Relaxed structures: CdHgZnS3

Biaxial strain was applied to CdHgZnS3 in the (0001) plane. Positive strain is tensile. Indices refer to the conventional cell of the ordered crystal (P3m1). The atoms and the rest of the lattice relaxed, so that the only stress is the imposed one.

CdHgZnS3 (P3m1), -1.2% biaxial strain in the (0001) plane, relaxed in PBEsol (VASP):
{"group": "P3m1", "cell": {"a": 3.967, "c": 10.024}, "sites": [["Cd", "1b", "1/3", "2/3", 0.0128], ["Hg", "1c", "2/3", "1/3", 0.6649], ["S", "1a", 0, 0, 0.562], ["S", "1b", "1/3", "2/3", 0.2637], ["S", "1c", "2/3", "1/3", 0.9146], ["Zn", "1a", 0, 0, 0.332]]}

CdHgZnS3 (P3m1), -2.4% biaxial strain in the (0001) plane, relaxed in PBEsol (VASP):
{"group": "P3m1", "cell": {"a": 3.919, "c": 10.125}, "sites": [["Cd", "1b", "1/3", "2/3", 0.0147], ["Hg", "1c", "2/3", "1/3", 0.6671], ["S", "1a", 0, 0, 0.56], ["S", "1b", "1/3", "2/3", 0.2623], ["S", "1c", "2/3", "1/3", 0.913], ["Zn", "1a", 0, 0, 0.3328]]}

CdHgZnS3 (P3m1), -3.6% biaxial strain in the (0001) plane, relaxed in PBEsol (VASP):
{"group": "P3m1", "cell": {"a": 3.871, "c": 10.227}, "sites": [["Cd", "1b", "1/3", "2/3", 0.0165], ["Hg", "1c", "2/3", "1/3", 0.6693], ["S", "1a", 0, 0, 0.5581], ["S", "1b", "1/3", "2/3", 0.2608], ["S", "1c", "2/3", "1/3", 0.9114], ["Zn", "1a", 0, 0, 0.3338]]}

CdHgZnS3 (P3m1), -3.6% biaxial strain in the (0001) plane, other dimensions held, relaxed in PBEsol (VASP):
{"group": "P3m1", "cell": {"a": 3.871, "c": 9.925}, "sites": [["Cd", "1b", "1/3", "2/3", 0.0154], ["Hg", "1c", "2/3", "1/3", 0.667], ["S", "1a", 0, 0, 0.5594], ["S", "1b", "1/3", "2/3", 0.2635], ["S", "1c", "2/3", "1/3", 0.9135], ["Zn", "1a", 0, 0, 0.3313]]}
